Computed properties of Cu2HgGeTe4 (Ama2)

This crystal was built from Cu2HgGeS4 (I-42m) by replacing S by Te, then rearranging the Cu and Ge atoms into a pattern of space group Ama2.

Method
VASP relaxed the cell in r2SCAN, with PBE PAW potentials (Cu, Ge_d, Te, Hg), a 500 eV cutoff, Gaussian smearing of 0.1 eV. That geometry also served for the hybrid HSE06 (VASP). A copy was also relaxed with PBEsol (VASP).

Computing times, on virtual CPUs of a shared Intel Xeon server
Method | k-points | One run
r2SCAN (VASP) | 4×4×4 | not given
r2SCAN (GPAW) | 4×4×4 | 6.7 min on 8 CPUs
PBEsol (VASP) | 4×4×4 | not given
HSE06 (VASP) | 4×4×4 | not given
One run is the wall time to compute the 16-atom cell from scratch, at fixed geometry with those k-points, plus any analysis of its bands, orbitals and charges, which differs between methods. HSE06 (VASP) takes its exact exchange from every second k-point along each axis.

HSE06 tends to make a metal's bands too wide and its moments too large, so a GGA is often nearer to measurement. The density of states is a broadened average over interpolated bands, and can be 20% or more from the value at the Fermi level itself.

Properties
Property | r2SCAN | HSE06 | PBEsol
Formation energy (eV/atom) | −0.095 | n/a | −0.040
Volume per atom (Å³) | 28.97 | n/a | 28.24
Density of states within 0.4 eV of E_F (states/eV per atom) | 0.36 | 0.25 | 0.38

It has no band gap in r2SCAN, and the states at the Fermi level are mainly Te p and Cu d. It has none in HSE06 either.

Experiment
A sample of this composition has been made, with a cell that fits I-42m (quoted by Sarmadian et al., 2016).

Stability
At 0 K, the machine-learned potential PET-MAD-S 1.6 finds no imaginary vibration at the zone centre. In r2SCAN another ordering, of space group Fmm2, lies 57 meV/atom lower.

Structure
The crystal is orthorhombic (Ama2). Its primitive cell in POSCAR format:
Cu2HgGeTe4
1.0
-3.0638 3.0638 -6.1036
3.0638 -3.0638 -6.1036
-6.1965 -6.1965 0
Te Cu Ge Hg
8 4 2 2
Direct
0.4149 0.8626 0
0.8825 0.362 0.5
0.8569 0.8877 0.7305
0.3877 0.3569 0.2305
0.862 0.3825 0
0.3626 0.9149 0.5
0.3877 0.3569 0.7695
0.8569 0.8877 0.2695
0.4927 0.9927 0.75
0.4927 0.9927 0.25
0.4961 0.5061 0
0.0061 0.9961 0.5
0.0071 0.5071 0.25
0.0071 0.5071 0.75
0.0326 0.9544 0
0.4544 0.5326 0.5